Relaxed structures: ScZr5Ru4

Films of ScZr5Ru4 were cut with (110) or (101) faces. Each has the bulk's composition, and bare surfaces. Indices refer to the conventional cell of the ordered crystal (P4/mmm). The in-plane lattice was held at the bulk's, and all atoms relaxed.

ScZr5Ru4 (P4/mmm), relaxed in r2SCAN+rVV10:
{"group": "P4/mmm", "cell": {"a": 3.26, "c": 17.217}, "sites": [["Ru", "2g", 0, 0, 0.2172], ["Ru", "2g", 0, 0, 0.4057], ["Sc", "1a", 0, 0, 0], ["Zr", "1d", 0.5, 0.5, 0.5], ["Zr", "2h", 0.5, 0.5, 0.1236], ["Zr", "2h", 0.5, 0.5, 0.3113]]}

The (110) surface of ScZr5Ru4 (P4/mmm), 9.2 Å film, relaxed in r2SCAN:
40
Lattice="17.2828 0 0 0 4.6238 0 0 0 19.8689" pbc="T T F"
Sc 0 2.312 6.347
Zr 2.31 0 6.476
Zr 5.434 0 6.454
Zr 8.641 0 6.461
Zr 11.849 0 6.454
Zr 14.973 0 6.476
Ru 3.754 2.312 6.666
Ru 7.017 2.312 6.688
Ru 10.266 2.312 6.688
Ru 13.529 2.312 6.666
Sc 0 0 8.555
Zr 2.099 2.312 8.707
Zr 15.184 2.312 8.707
Ru 3.695 0 8.757
Ru 6.996 0 8.771
Ru 10.287 0 8.771
Ru 13.588 0 8.757
Zr 5.376 2.312 8.774
Zr 8.641 2.312 8.774
Zr 11.907 2.312 8.774
Zr 5.376 0 11.095
Zr 8.641 0 11.095
Zr 11.907 0 11.095
Ru 3.695 2.312 11.111
Ru 6.996 2.312 11.098
Ru 10.287 2.312 11.098
Ru 13.588 2.312 11.111
Zr 2.099 0 11.162
Zr 15.184 0 11.162
Sc 0 2.312 11.314
Ru 3.754 0 13.203
Ru 7.017 0 13.181
Ru 10.266 0 13.181
Ru 13.529 0 13.203
Zr 2.31 2.312 13.393
Zr 5.434 2.312 13.415
Zr 8.641 2.312 13.408
Zr 11.849 2.312 13.415
Zr 14.973 2.312 13.393
Sc 0 0 13.522

The (110) surface of ScZr5Ru4 (P4/mmm), 9.2 Å film, relaxed in PBEsol:
40
Lattice="17.0807 0 0 0 4.5804 0 0 0 19.8689" pbc="T T F"
Sc 0 2.29 6.406
Zr 2.263 0 6.508
Zr 5.363 0 6.48
Zr 8.54 0 6.485
Zr 11.717 0 6.48
Zr 14.818 0 6.508
Ru 3.696 2.29 6.692
Ru 6.932 2.29 6.706
Ru 10.149 2.29 6.706
Ru 13.385 2.29 6.692
Sc 0 0 8.576
Zr 2.051 2.29 8.732
Zr 15.03 2.29 8.732
Ru 3.64 0 8.764
Ru 6.911 0 8.776
Ru 10.169 0 8.776
Ru 13.44 0 8.764
Zr 5.304 2.29 8.785
Zr 8.54 2.29 8.785
Zr 11.776 2.29 8.785
Zr 2.051 0 11.137
Zr 5.304 0 11.084
Zr 8.54 0 11.084
Zr 11.776 0 11.084
Zr 15.03 0 11.137
Ru 3.64 2.29 11.105
Ru 6.911 2.29 11.092
Ru 10.169 2.29 11.092
Ru 13.44 2.29 11.105
Sc 0 2.29 11.293
Ru 3.696 0 13.177
Ru 6.932 0 13.163
Ru 10.149 0 13.163
Ru 13.385 0 13.177
Zr 2.263 2.29 13.361
Zr 5.363 2.29 13.389
Zr 8.54 2.29 13.384
Zr 11.717 2.29 13.389
Zr 14.818 2.29 13.361
Sc 0 0 13.463

The (110) surface of ScZr5Ru4 (P4/mmm), 9.2 Å film, relaxed in r2SCAN+rVV10:
40
Lattice="17.2178 0 0 0 4.6106 0 0 0 19.8689" pbc="T T F"
Sc 0 2.305 6.342
Zr 2.293 0 6.478
Zr 5.409 0 6.458
Zr 8.609 0 6.464
Zr 11.809 0 6.458
Zr 14.925 0 6.478
Ru 3.734 2.305 6.671
Ru 6.989 2.305 6.694
Ru 10.229 2.305 6.694
Ru 13.484 2.305 6.671
Sc 0 0 8.56
Zr 2.078 2.305 8.713
Zr 15.14 2.305 8.713
Ru 3.676 0 8.763
Ru 6.968 0 8.776
Ru 10.249 0 8.776
Ru 13.541 0 8.763
Zr 5.351 2.305 8.779
Zr 8.609 2.305 8.779
Zr 11.867 2.305 8.779
Zr 5.351 0 11.09
Zr 8.609 0 11.09
Zr 11.867 0 11.09
Ru 3.676 2.305 11.106
Ru 6.968 2.305 11.093
Ru 10.249 2.305 11.093
Ru 13.541 2.305 11.106
Zr 2.078 0 11.156
Zr 15.14 0 11.156
Sc 0 2.305 11.309
Ru 3.734 0 13.197
Ru 6.989 0 13.175
Ru 10.229 0 13.175
Ru 13.484 0 13.197
Zr 2.293 2.305 13.391
Zr 5.409 2.305 13.411
Zr 8.609 2.305 13.405
Zr 11.809 2.305 13.411
Zr 14.925 2.305 13.391
Sc 0 0 13.527

The (101) surface of ScZr5Ru4 (P4/mmm), 12.7 Å film, relaxed in r2SCAN:
40
Lattice="17.5894 0 0 0 3.2695 0 0 0 25.1241" pbc="T T F"
Zr 1.961 1.635 6.577
Ru 10.063 0 6.816
Zr 4.991 1.635 7.294
Sc 17.029 0 7.373
Ru 13.558 0 7.466
Zr 8.291 1.635 7.703
Zr 11.47 1.635 8.324
Ru 3.116 0 8.397
Ru 6.266 0 9.021
Zr 14.636 1.635 8.994
Zr 1.109 1.635 9.607
Ru 9.477 0 9.691
Ru 12.721 0 10.346
Zr 4.344 1.635 10.402
Zr 7.574 1.635 10.943
Sc 16.412 0 11.002
Zr 10.789 1.635 11.544
Ru 2.43 0 11.6
Zr 13.947 1.635 12.244
Ru 5.668 0 12.268
Ru 8.876 0 12.856
Zr 0.597 1.635 12.88
Ru 12.114 0 13.524
Zr 3.755 1.635 13.58
Sc 15.721 0 14.123
Zr 6.97 1.635 14.181
Zr 10.2 1.635 14.723
Ru 1.823 0 14.778
Ru 5.067 0 15.433
Zr 13.435 1.635 15.517
Ru 8.278 0 16.103
Zr 17.497 1.635 16.13
Ru 11.427 0 16.727
Zr 3.074 1.635 16.8
Zr 6.253 1.635 17.421
Ru 0.986 0 17.658
Sc 15.104 0 17.751
Zr 9.553 1.635 17.83
Ru 4.481 0 18.308
Zr 12.583 1.635 18.547

The (101) surface of ScZr5Ru4 (P4/mmm), 12.7 Å film, relaxed in PBEsol:
40
Lattice="17.3851 0 0 0 3.2389 0 0 0 25.1241" pbc="T T F"
Zr 1.981 1.619 6.642
Ru 9.94 0 6.874
Zr 4.912 1.619 7.303
Ru 13.398 0 7.515
Sc 16.875 0 7.456
Zr 8.163 1.619 7.755
Zr 11.344 1.619 8.364
Ru 3.054 0 8.464
Zr 14.503 1.619 9.031
Ru 6.193 0 9.059
Zr 1.103 1.619 9.649
Ru 9.371 0 9.717
Ru 12.597 0 10.365
Zr 4.297 1.619 10.411
Sc 16.212 0 11.007
Zr 7.483 1.619 10.958
Ru 2.384 0 11.62
Zr 10.672 1.619 11.554
Zr 13.81 1.619 12.244
Ru 5.595 0 12.275
Ru 8.78 0 12.849
Zr 0.565 1.619 12.88
Ru 11.991 0 13.504
Zr 3.703 1.619 13.57
Sc 15.548 0 14.118
Zr 6.892 1.619 14.166
Zr 10.078 1.619 14.713
Ru 1.778 0 14.759
Ru 5.004 0 15.408
Zr 13.272 1.619 15.475
Ru 8.182 0 16.065
Zr 17.257 1.619 16.093
Ru 11.321 0 16.661
Zr 3.031 1.619 16.76
Zr 6.212 1.619 17.369
Ru 0.977 0 17.609
Sc 14.885 0 17.668
Zr 9.463 1.619 17.821
Ru 4.435 0 18.25
Zr 12.394 1.619 18.482

The (101) surface of ScZr5Ru4 (P4/mmm), 12.7 Å film, relaxed in r2SCAN+rVV10:
40
Lattice="17.5238 0 0 0 3.2602 0 0 0 25.1241" pbc="T T F"
Zr 1.953 1.63 6.58
Ru 10.04 0 6.83
Zr 4.974 1.63 7.299
Sc 16.954 0 7.366
Ru 13.522 0 7.478
Zr 8.262 1.63 7.714
Zr 11.438 1.63 8.341
Ru 3.101 0 8.409
Ru 6.247 0 9.033
Zr 14.6 1.63 9.012
Zr 1.098 1.63 9.607
Ru 9.449 0 9.7
Ru 12.683 0 10.354
Zr 4.326 1.63 10.402
Zr 7.547 1.63 10.948
Sc 16.347 0 11.01
Ru 2.416 0 11.598
Zr 10.754 1.63 11.552
Zr 13.905 1.63 12.249
Ru 5.645 0 12.267
Ru 8.845 0 12.857
Zr 0.585 1.63 12.875
Ru 12.074 0 13.526
Zr 3.736 1.63 13.572
Sc 15.667 0 14.114
Zr 6.942 1.63 14.177
Zr 10.164 1.63 14.722
Ru 1.807 0 14.771
Ru 5.041 0 15.424
Zr 13.392 1.63 15.518
Ru 8.243 0 16.092
Zr 17.413 1.63 16.112
Ru 11.388 0 16.715
Zr 3.052 1.63 16.783
Zr 6.228 1.63 17.41
Ru 0.967 0 17.646
Sc 15.06 0 17.759
Zr 9.516 1.63 17.825
Ru 4.45 0 18.294
Zr 12.537 1.63 18.544
